Computed properties of Mg2Sn5GeO8 (Pm)

This crystal was built from MgSn3O4 (P21/m; itself made from SnO by substitution) by replacing 16.7% of the Sn by Ge in an ordered pattern.

How was it computed?
The geometry is from PBEsol (VASP, 520 eV cutoff) under symmetry constraints. Single-point runs followed with the hybrid HSE06@PBE (GPAW).

Computing times, on virtual CPUs of a shared server
Method | k-points | One run
PBEsol (VASP) | 6×6×2 | not given
HSE06@PBE (GPAW) | 3×3×1 | 2 min on 4 CPUs
One run is the wall time to compute the 16-atom cell from scratch, at fixed geometry with those k-points, plus any analysis of its bands, orbitals and charges, which differs between methods.

The HSE06@PBE k-mesh misses a band edge, which was reached by a step of 0.56 eV along the PBEsol bands. In PBEsol, the conduction edge lies off the points of symmetry and was only roughly located, which at times puts the electron mass 10% or more off.

Where are the atoms?
The crystal is monoclinic (Pm). Its primitive cell in extended XYZ format, in Å:
16
Lattice="-4.3351 0 -0.3126 0 -3.9621 0 0.9936 0 13.9265" pbc="T T T"
O 0.27 -2.972 7.877
O 0.345 -0.991 9.578
O -3.679 -2.972 3.981
O -3.724 -0.991 5.867
O -3.254 -2.972 0.031
O -3.415 -0.991 2.124
O 0.068 -2.972 11.454
O -0.092 -0.991 13.553
Mg -3.412 -0.991 0.1
Mg 0.054 -2.972 13.476
Ge -0.571 -0.991 7.781
Sn -2.922 -2.972 9.433
Sn -0.411 -0.991 4.171
Sn -2.636 -2.972 5.927
Sn -2.405 -2.972 2.246
Sn -0.948 -0.991 11.316

What does the calculation predict?
Method | Band gap (eV) | Formation energy (eV/atom) | Volume per atom (Å³) | Harmonic-mean electron mass (m_e)
PBEsol | 0.58 | −1.609 | 14.87 | 0.356
HSE06@PBE | 1.10 | n/a | n/a | n/a

In PBEsol the gap is indirect; the valence edge is mainly O p and Sn s. Local-orbital PBEsol in the program CP2K has no result, as its relaxation didn't settle in 14 steps. mBJ in the program VASP has no result, as it failed a test of convergence.